Relaxed structures: BaZnGa

One point defect at a time was put into BaZnGa: Ga-on-Zn antisite; Zn interstitial. The perfect cell has 24 atoms. Its lattice was held, and the atoms relaxed.

BaZnGa (Pnma), relaxed in r2SCAN+SOC:
{"group": "Pnma", "cell": {"a": 8.19, "b": 4.964, "c": 7.559}, "sites": [["Ba", "4c", 0.0039, 0.75, 0.8175], ["Ga", "4c", 0.1709, 0.75, 0.4057], ["Zn", "4c", 0.167, 0.25, 0.5916]]}

A neutral Ga-on-Zn antisite in BaZnGa (Pnma), 24-atom cell, relaxed in r2SCAN:
24
Lattice="0 4.9652 -7.5612 0 -4.9652 -7.5612 -8.1879 4.9652 0" pbc="T T T"
Ga -5.505 3.664 -14.406
Ba -4.065 1.241 -12.659
Zn -6.814 3.744 -12.015
Zn -1.354 1.241 -10.673
Ga -6.725 6.207 -10.651
Ga -6.826 1.241 -10.613
Ba -4.112 3.755 -9.969
Ba -0.033 -1.224 -8.951
Ba -0.033 3.707 -8.951
Zn -5.429 1.241 -8.319
Ga -2.687 1.241 -8.318
Ga -5.509 6.207 -8.215
Zn -2.716 -1.278 -6.869
Zn -2.716 3.761 -6.869
Ga -5.505 3.784 -6.845
Ba -8.139 1.241 -6.185
Ba -8.185 6.207 -6.119
Ba -4.063 1.241 -5.261
Ga -1.406 -1.261 -4.495
Zn -6.814 3.704 -4.454
Ga -1.406 3.743 -4.495
Zn -1.4 1.241 -3.057
Ba -4.112 3.693 -2.408
Ga -2.704 1.241 -0.669

A neutral Ga-on-Zn antisite in BaZnGa (Pnma), 24-atom cell, relaxed in PBEsol:
24
Lattice="0 4.8802 -7.364 0 -4.8802 -7.364 -8.1028 4.8802 0" pbc="T T T"
Ga -5.435 3.636 -14.035
Ba -4.016 1.22 -12.338
Zn -6.744 3.673 -11.703
Ga -6.741 1.22 -10.353
Zn -1.35 1.22 -10.384
Ga -6.69 6.1 -10.378
Ba -4.069 3.673 -9.742
Ba -0.031 -1.211 -8.683
Ba -0.031 3.651 -8.683
Zn -5.395 1.22 -8.064
Ga -2.666 1.22 -8.07
Ga -5.437 6.1 -8.018
Zn -2.691 -1.227 -6.697
Ga -5.435 3.684 -6.671
Zn -2.691 3.667 -6.697
Ba -8.075 1.22 -6.042
Ba -8.087 6.1 -6.008
Ba -4.024 1.22 -5.05
Ga -1.379 -1.224 -4.369
Ga -1.379 3.664 -4.369
Zn -6.744 3.647 -4.339
Zn -1.378 1.22 -2.997
Ba -4.069 3.647 -2.378
Ga -2.675 1.22 -0.671

A neutral Zn interstitial in BaZnGa (Pnma), 24-atom cell, relaxed in r2SCAN:
25
Lattice="0 4.9652 -7.5612 0 -4.9652 -7.5612 -8.1879 4.9652 0" pbc="T T T"
Ba -4.018 1.397 -12.763
Ga -1.348 -1.121 -12.149
Zn -6.812 3.902 -12.124
Ga -6.914 6.44 -10.791
Ga -6.702 1.338 -10.681
Zn -1.393 1.293 -10.718
Ba -4.066 3.611 -10.197
Ba -0.234 3.931 -9.058
Ba -8.033 3.91 -9.003
Zn -5.91 6.9 -8.576
Ga -2.67 1.289 -8.272
Zn -5.439 1.303 -8.236
Zn -4.315 5.32 -7.894
Zn -2.643 -1.064 -7.043
Ga -5.551 -1.031 -6.974
Zn -2.752 3.571 -6.781
Ga -5.508 3.526 -6.712
Ba -8.174 1.37 -6.252
Ba -8.092 6.356 -6.225
Ba -4.033 1.173 -5.04
Ga -1.382 -1.095 -4.636
Zn -6.864 3.848 -4.523
Zn -1.219 1.521 -3.225
Ba -4.09 3.935 -2.614
Ga -2.408 1.683 -0.972

A neutral Zn interstitial in BaZnGa (Pnma), 24-atom cell, relaxed in PBEsol:
25
Lattice="0 4.8802 -7.364 0 -4.8802 -7.364 -8.1028 4.8802 0" pbc="T T T"
Ba -3.955 1.351 -12.418
Ga -1.296 -1.086 -11.832
Zn -6.707 3.823 -11.796
Ga -6.84 6.283 -10.562
Ga -6.617 1.323 -10.393
Zn -1.375 1.29 -10.442
Ba -3.982 3.557 -9.965
Ba -0.235 3.875 -8.781
Ba -7.96 3.834 -8.724
Zn -5.908 6.906 -8.407
Ga -2.636 1.277 -8.061
Zn -5.358 1.289 -8.039
Zn -4.483 5.236 -7.716
Zn -2.635 -1.07 -6.839
Ga -5.436 -1 -6.762
Zn -2.746 3.575 -6.638
Ga -5.469 3.409 -6.493
Ba -8.077 1.337 -6.14
Ba -7.999 6.243 -6.086
Ba -3.945 1.169 -4.88
Ga -1.343 -1.097 -4.51
Zn -6.783 3.797 -4.355
Zn -1.195 1.469 -3.137
Ba -3.993 3.862 -2.579
Ga -2.448 1.568 -0.912

A neutral Zn interstitial in BaZnGa (Pnma), 24-atom cell, relaxed in r2SCAN+SOC:
25
Lattice="0 4.9642 -7.5588 0 -4.9642 -7.5588 -8.1903 4.9642 0" pbc="T T T"
Ba -4.016 1.397 -12.756
Ga -1.35 -1.125 -12.146
Zn -6.817 3.898 -12.125
Ga -6.916 6.441 -10.786
Ga -6.705 1.336 -10.682
Zn -1.393 1.297 -10.71
Ba -4.073 3.611 -10.194
Ba -8.036 3.908 -9.006
Ba -0.233 3.932 -9.05
Zn -5.91 6.892 -8.571
Ga -2.674 1.29 -8.27
Zn -5.443 1.304 -8.234
Zn -4.302 5.32 -7.89
Zn -2.641 -1.062 -7.04
Ga -5.552 -1.033 -6.972
Zn -2.752 3.566 -6.777
Ga -5.512 3.531 -6.713
Ba -8.178 1.372 -6.246
Ba -8.095 6.35 -6.228
Ba -4.039 1.173 -5.039
Ga -1.382 -1.091 -4.63
Zn -6.864 3.848 -4.52
Zn -1.222 1.515 -3.229
Ba -4.093 3.935 -2.611
Ga -2.402 1.687 -0.973
